Relaxed structures: Pb2FeH6

In Pb2FeH6, every Pb atom was replaced by Sr or Sn. Each began in the structure of Pb2FeH6, and the atoms and the lattice relaxed within its symmetry.

Pb2FeH6 (Fm-3m), unstable to distortion according to a learned potential, relaxed in revPBE (Quantum ESPRESSO):
{"group": "Fm-3m", "cell": {"a": 7.481}, "sites": [["Fe", "4a", 0, 0, 0], ["H", "24e", 0, 0, 0.2163], ["Pb", "8c", 0.25, 0.25, 0.25]]}

Sn2FeH6 (Fm-3m), unstable to distortion according to a learned potential, relaxed in revPBE (Quantum ESPRESSO):
{"group": "Fm-3m", "cell": {"a": 7.286}, "sites": [["Fe", "4a", 0, 0, 0], ["H", "24e", 0, 0, 0.2232], ["Sn", "8c", 0.25, 0.25, 0.25]]}

Sn2FeH6 (Fm-3m), held on the lattice of Pb2FeH6, relaxed in PBE (VASP):
{"group": "Fm-3m", "cell": {"a": 7.406}, "sites": [["Fe", "4a", 0, 0, 0], ["H", "24e", 0, 0, 0.2192], ["Sn", "8c", 0.25, 0.25, 0.25]]}
